Relaxed structures: TaMoS2Se2

One point defect at a time was put into TaMoS2Se2: Se vacancy; Mo vacancy. The perfect cell has 24 atoms. Its lattice was held, and the atoms relaxed.

TaMoS2Se2 (P-6m2), relaxed in optB88-vdW (CP2K):
{"group": "P-6m2", "cell": {"a": 3.346, "c": 12.78}, "sites": [["Mo", "1c", "1/3", "2/3", 0], ["S", "2h", "1/3", "2/3", 0.3775], ["Se", "2g", 0, 0, 0.132], ["Ta", "1b", 0, 0, 0.5]]}

A neutral Se vacancy in TaMoS2Se2 (P-6m2), 24-atom cell, relaxed in r2SCAN+D3(BJ) (VASP):
{"group": "P3m1", "cell": {"a": 6.624, "c": 12.574}, "sites": [["Mo", "1c", "2/3", "1/3", 0.0001], ["Mo", "3d", 0.1629, 0.3258, 0.0012], ["S", "1c", "2/3", "1/3", 0.3785], ["S", "1c", "2/3", "1/3", 0.6194], ["S", "3d", 0.1653, 0.3306, 0.6236], ["S", "3d", 0.1654, 0.3307, 0.3744], ["Se", "1a", 0, 0, 0.8693], ["Se", "3d", 0.0065, 0.5032, 0.8701], ["Se", "3d", 0.5009, 0.0018, 0.1316], ["Ta", "1a", 0, 0, 0.499], ["Ta", "3d", 0.0104, 0.5052, 0.4992]]}

A neutral Se vacancy in TaMoS2Se2 (P-6m2), 24-atom cell, relaxed in rev-vdW-DF2 (VASP):
{"group": "P3m1", "cell": {"a": 6.618, "c": 12.553}, "sites": [["Mo", "1c", "2/3", "1/3", 0.9999], ["Mo", "3d", 0.1625, 0.325, 0.0011], ["S", "1c", "2/3", "1/3", 0.3743], ["S", "1c", "2/3", "1/3", 0.6243], ["S", "3d", 0.1665, 0.3329, 0.6246], ["S", "3d", 0.1667, 0.3334, 0.3739], ["Se", "1a", 0, 0, 0.8666], ["Se", "3d", 0.0066, 0.5033, 0.8685], ["Se", "3d", 0.5008, 0.0015, 0.1334], ["Ta", "1a", 0, 0, 0.499], ["Ta", "3d", 0.0011, 0.5005, 0.4995]]}

A neutral Se vacancy in TaMoS2Se2 (P-6m2), 24-atom cell, relaxed in optB88-vdW (CP2K):
{"group": "P3m1", "cell": {"a": 6.693, "c": 12.78}, "sites": [["Mo", "1c", "2/3", "1/3", 0.0003], ["Mo", "3d", 0.1616, 0.3233, 0.0012], ["S", "1c", "2/3", "1/3", 0.3783], ["S", "1c", "2/3", "1/3", 0.6199], ["S", "3d", 0.166, 0.332, 0.622], ["S", "3d", 0.1661, 0.3321, 0.3761], ["Se", "1a", 0, 0, 0.8671], ["Se", "3d", 0.0059, 0.503, 0.8699], ["Se", "3d", 0.5007, 0.0013, 0.1325], ["Ta", "1a", 0, 0, 0.4989], ["Ta", "3d", 0.0053, 0.5026, 0.4992]]}

A neutral Mo vacancy in TaMoS2Se2 (P-6m2), 24-atom cell, relaxed in r2SCAN+D3(BJ) (VASP):
{"group": "P-6m2", "cell": {"a": 6.624, "c": 12.574}, "sites": [["Mo", "3j", 0.5026, 0.0053, 0], ["S", "2g", 0, 0, 0.3793], ["S", "6n", 0.0025, 0.5012, 0.3754], ["Se", "2h", "1/3", "2/3", 0.1303], ["Se", "6n", 0.3348, 0.1674, 0.1301], ["Ta", "1d", "1/3", "2/3", 0.5], ["Ta", "3k", 0.3423, 0.1712, 0.5]]}

A neutral Mo vacancy in TaMoS2Se2 (P-6m2), 24-atom cell, relaxed in rev-vdW-DF2 (VASP):
{"group": "P-6m2", "cell": {"a": 6.618, "c": 12.553}, "sites": [["Mo", "3j", 0.5001, 0.0002, 0], ["S", "2g", 0, 0, 0.3759], ["S", "6n", 0.0009, 0.5005, 0.3743], ["Se", "2h", "1/3", "2/3", 0.1337], ["Se", "6n", 0.3309, 0.1655, 0.131], ["Ta", "1d", "1/3", "2/3", 0.5], ["Ta", "3k", 0.3361, 0.168, 0.5]]}

A neutral Mo vacancy in TaMoS2Se2 (P-6m2), 24-atom cell, relaxed in optB88-vdW (CP2K):
{"group": "P-6m2", "cell": {"a": 6.693, "c": 12.78}, "sites": [["Mo", "3j", 0.5017, 0.0034, 0], ["S", "2g", 0, 0, 0.379], ["S", "6n", 0.0011, 0.5005, 0.3771], ["Se", "2h", "1/3", "2/3", 0.1314], ["Se", "6n", 0.3331, 0.1665, 0.1305], ["Ta", "1d", "1/3", "2/3", 0.5], ["Ta", "3k", 0.3373, 0.1686, 0.5]]}
